Relaxed structures: SrCuO2

In SrCuO2, one Cu atom in 8 was replaced by Ti or Pt. All runs used one cell of 32 atoms, in which the atoms and the lattice relaxed.

Ti substituting for Cu in SrCuO2 (P4/mmm), 1 in 8, spin-polarized, relaxed in r2SCAN:
{"group": "I4/mmm", "cell": {"a": 7.878, "c": 13.74}, "sites": [["Cu", "2a", 0, 0, 0], ["Cu", "4c", 0, 0.5, 0], ["Cu", "4d", 0, 0.5, 0.25], ["Cu", "4e", 0, 0, 0.2589], ["O", "8i", 0, 0.248, 0], ["O", "8j", 0, 0.2445, 0.5], ["O", "16n", 0, 0.2509, 0.2532], ["Sr", "16m", 0.2437, 0.2437, 0.1279], ["Ti", "2b", 0, 0, 0.5]]}

Ti substituting for Cu in SrCuO2 (P4/mmm), 1 in 8, spin-polarized, relaxed in PBEsol (doubtful):
{"group": "I4/mmm", "cell": {"a": 7.841, "c": 13.589}, "sites": [["Cu", "2a", 0, 0, 0], ["Cu", "4c", 0, 0.5, 0], ["Cu", "4d", 0, 0.5, 0.25], ["Cu", "4e", 0, 0, 0.2627], ["O", "8i", 0, 0.2478, 0], ["O", "8j", 0, 0.243, 0.5], ["O", "16n", 0, 0.2509, 0.2546], ["Sr", "16m", 0.2424, 0.2424, 0.1276], ["Ti", "2b", 0, 0, 0.5]]}

Ti substituting for Cu in SrCuO2 (P4/mmm), 1 in 8, spin-polarized, relaxed in HSE06 (doubtful):
{"group": "I4/mmm", "cell": {"a": 7.907, "c": 13.723}, "sites": [["Cu", "2a", 0, 0, 0], ["Cu", "4c", 0, 0.5, 0], ["Cu", "4d", 0, 0.5, 0.25], ["Cu", "4e", 0, 0, 0.2567], ["O", "8i", 0, 0.2477, 0], ["O", "8j", 0, 0.2421, 0.5], ["O", "16n", 0, 0.2516, 0.2523], ["Sr", "16m", 0.2443, 0.2443, 0.1273], ["Ti", "2b", 0, 0, 0.5]]}

Pt substituting for Cu in SrCuO2 (P4/mmm), 1 in 8, relaxed in r2SCAN:
{"group": "I4/mmm", "cell": {"a": 7.854, "c": 13.799}, "sites": [["Cu", "2a", 0, 0, 0], ["Cu", "4c", 0, 0.5, 0], ["Cu", "4d", 0, 0.5, 0.25], ["Cu", "4e", 0, 0, 0.2517], ["O", "8i", 0, 0.2453, 0], ["O", "8j", 0, 0.2584, 0.5], ["O", "16n", 0, 0.2506, 0.2498], ["Pt", "2b", 0, 0, 0.5], ["Sr", "16m", 0.2492, 0.2492, 0.1261]]}

Pt substituting for Cu in SrCuO2 (P4/mmm), 1 in 8, relaxed in PBEsol:
{"group": "I4/mmm", "cell": {"a": 7.812, "c": 13.707}, "sites": [["Cu", "2a", 0, 0, 0], ["Cu", "4c", 0, 0.5, 0], ["Cu", "4d", 0, 0.5, 0.25], ["Cu", "4e", 0, 0, 0.2527], ["O", "8i", 0, 0.2459, 0], ["O", "8j", 0, 0.2566, 0.5], ["O", "16n", 0, 0.2504, 0.25], ["Pt", "2b", 0, 0, 0.5], ["Sr", "16m", 0.2483, 0.2483, 0.1265]]}

Pt substituting for Cu in SrCuO2 (P4/mmm), 1 in 8, relaxed in HSE06:
{"group": "I4/mmm", "cell": {"a": 7.867, "c": 13.781}, "sites": [["Cu", "2b", 0, 0, 0.5], ["Cu", "4c", 0, 0.5, 0], ["Cu", "4d", 0, 0.5, 0.25], ["Cu", "4e", 0, 0, 0.2483], ["O", "8i", 0, 0.258, 0], ["O", "8j", 0, 0.242, 0.5], ["O", "16n", 0, 0.2513, 0.2504], ["Pt", "2a", 0, 0, 0], ["Sr", "16m", 0.2497, 0.2497, 0.3741]]}
